Relaxed structures: GeSi3O8

Biaxial strain was applied to GeSi3O8 in the (0001) plane. Positive strain is tensile. The atoms and the rest of the lattice relaxed, so that the only stress is the imposed one.

GeSi3O8 (P321), -2% biaxial strain in the (0001) plane, relaxed in PBEsol (GPAW) (doubtful):
{"group": "P321", "cell": {"a": 4.965, "c": 17.717}, "sites": [["Ge", "2d", "1/3", "2/3", 0.2794], ["O", "2d", "1/3", "2/3", 0.3774], ["O", "2d", "1/3", "2/3", 0.8774], ["O", "3e", 0, 0.6089, 0], ["O", "3f", 0, 0.6092, 0.5], ["O", "6g", 0.0144, 0.3671, 0.7544], ["Si", "2d", "1/3", "2/3", 0.4687], ["Si", "2d", "1/3", "2/3", 0.786], ["Si", "2d", "1/3", "2/3", 0.9688]]}

GeSi3O8 (P321), -1% biaxial strain in the (0001) plane, relaxed in PBEsol (GPAW) (doubtful):
{"group": "P321", "cell": {"a": 5.016, "c": 17.669}, "sites": [["Ge", "2d", "1/3", "2/3", 0.2791], ["O", "2d", "1/3", "2/3", 0.3773], ["O", "2d", "1/3", "2/3", 0.8774], ["O", "3e", 0, 0.6009, 0], ["O", "3f", 0, 0.6011, 0.5], ["O", "6g", 0.0143, 0.373, 0.7543], ["Si", "2d", "1/3", "2/3", 0.4689], ["Si", "2d", "1/3", "2/3", 0.7857], ["Si", "2d", "1/3", "2/3", 0.969]]}

GeSi3O8 (P321), +1% biaxial strain in the (0001) plane, relaxed in PBEsol (GPAW) (doubtful):
{"group": "P321", "cell": {"a": 5.117, "c": 17.579}, "sites": [["Ge", "2d", "1/3", "2/3", 0.2785], ["O", "2d", "1/3", "2/3", 0.3772], ["O", "2d", "1/3", "2/3", 0.8772], ["O", "3e", 0, 0.5828, 0], ["O", "3f", 0, 0.5832, 0.5], ["O", "6g", 0.014, 0.3857, 0.7541], ["Si", "2d", "1/3", "2/3", 0.4693], ["Si", "2d", "1/3", "2/3", 0.7851], ["Si", "2d", "1/3", "2/3", 0.9693]]}

GeSi3O8 (P321), +2% biaxial strain in the (0001) plane, relaxed in PBEsol (GPAW) (doubtful):
{"group": "P321", "cell": {"a": 5.168, "c": 17.537}, "sites": [["Ge", "2d", "1/3", "2/3", 0.2782], ["O", "2d", "1/3", "2/3", 0.3772], ["O", "2d", "1/3", "2/3", 0.8772], ["O", "3e", 0, 0.5724, 0], ["O", "3f", 0, 0.5728, 0.5], ["O", "6g", 0.0139, 0.3924, 0.7541], ["Si", "2d", "1/3", "2/3", 0.4695], ["Si", "2d", "1/3", "2/3", 0.7848], ["Si", "2d", "1/3", "2/3", 0.9695]]}

GeSi3O8 (P321), +2% biaxial strain in the (0001) plane, other dimensions held, relaxed in PBEsol (GPAW) (doubtful):
{"group": "P321", "cell": {"a": 5.168, "c": 17.622}, "sites": [["Ge", "2d", "1/3", "2/3", 0.2785], ["O", "2d", "1/3", "2/3", 0.3772], ["O", "2d", "1/3", "2/3", 0.8772], ["O", "3e", 0, 0.5711, 0], ["O", "3f", 0, 0.5715, 0.5], ["O", "6g", 0.0137, 0.3934, 0.7542], ["Si", "2d", "1/3", "2/3", 0.4693], ["Si", "2d", "1/3", "2/3", 0.7851], ["Si", "2d", "1/3", "2/3", 0.9693]]}
